Crystal record: PbVBO4 (Cmce)

The starting structure is that of PbBiBO4 (Cmce), with Bi replaced by V.

VASP relaxed the atoms and the lattice in PBE+U, with PBE PAW potentials (B, O, V_pv, Pb_d), a 520 eV cutoff, Gaussian smearing of 0.05 eV, U = 3.25 eV on V d and 3×3×4 k-points along the computed cell's own vectors. r2SCAN was run once at that geometry, with no U, from the same starting spins. The spins are collinear and spin–orbit coupling is left out, so no moment has an orbital part. An atom's moment is the part within a sphere round it, so the atoms' moments needn't add up to the cell's. In a test, such moments on V to Ni lay typically 0.2 to 0.4 μB from measured ordered moments. In a test, a search of spin orders like the one below ended with antiparallel spins for three in four known antiferromagnets, and with parallel ones for seven in eight ferromagnets.

Computing times, on virtual CPUs of a shared Intel Xeon server
Method | k-points | Work | Runs | Total CPU time
PBE+U (VASP) | 3×3×4 | 1 cell of 28 atoms, relaxed | 5 | 2.5 h
r2SCAN (VASP) | 3×3×4 | 1 cell of 28 atoms, fixed geometry | 1 | 63 min
A total includes any relaxation, mostly from another method's geometry, and further runs for band edges, spin states, other properties or references, whose cells and meshes can differ.

The PBE+U formation energy is against the pure elements, each relaxed by the same method but with no U on V. It includes the fitted corrections of Wang et al. (2021) that the Materials Project uses: −0.687 eV for each O and −1.700 eV for each V. In a test on known compounds, such values lay typically 0.05 eV per atom from measured enthalpies, and over 0.18 in one case of ten. It doesn't show whether the crystal is stable against other compounds.

The crystal is orthorhombic (Cmce). Its 28-atom cell in extended XYZ format, in Å:
28
Lattice="5.5975 -4.7932 0 5.5975 4.7932 0 0 0 6.3917" pbc="T T T"
B 2.799 2.263 1.598
B 2.799 -2.263 4.794
B 8.396 -2.263 4.794
B 8.396 2.263 1.598
O 7.359 -1.835 2.195
O 7.359 1.835 4.196
O 7.359 -2.958 5.391
O 7.359 2.958 1.001
O 3.836 1.835 4.196
O 3.836 -1.835 2.195
O 3.836 2.958 1.001
O 3.836 -2.958 5.391
O 5.598 -0.879 4.062
O 5.598 0.879 2.33
O 5.598 -3.914 0.866
O 5.598 3.914 5.526
O 2.799 0.85 1.598
O 2.799 -0.85 4.794
O 8.396 -0.85 4.794
O 8.396 0.85 1.598
V 7.198 0 3.196
V 1.601 0 0
V 3.997 0 3.196
V 9.594 0 0
Pb 5.598 -3.144 3.159
Pb 5.598 3.144 3.233
Pb 5.598 -1.649 6.355
Pb 5.598 1.649 0.037

Spin moments in μB, in the same order of atoms:
PBE+U: 0.01 0.01 0.01 0.01 0.00 0.00 0.00 0.00 0.00 0.00 0.00 0.00 −0.02 −0.02 −0.02 −0.02 −0.02 −0.02 −0.02 −0.02 1.91 1.91 1.91 1.91 0.01 0.01 0.01 0.01
r2SCAN: 0.01 0.01 0.01 0.01 0.00 0.00 0.00 0.00 0.00 0.00 0.00 0.00 −0.02 −0.02 −0.02 −0.02 −0.02 −0.02 −0.02 −0.02 1.87 1.87 1.87 1.87 0.02 0.02 0.02 0.02

Property | Method and value
Net spin moment of the 28-atom cell | PBE+U gives 8.00 μB, r2SCAN gives 8.00 μB
Formation energy | PBE+U gives −2.354 eV/atom
Volume | PBE+U gives 12.25 Å³ per atom

In PBE+U the state given has parallel spins, and a gap at the computed k-points. Its spins started with sizes of 3 μB on V. The crystal was first relaxed from a start with parallel spins, and two other patterns of signs were then tried at that geometry. The first state is the one given. The nearest other had antiparallel spins that cancel, and lay 4 meV per atom of V above it. So small a difference leaves the true order open. The relaxation kept the symmetry of the atoms and their starting spins. Any distortions of under 0.02 Å were then averaged out.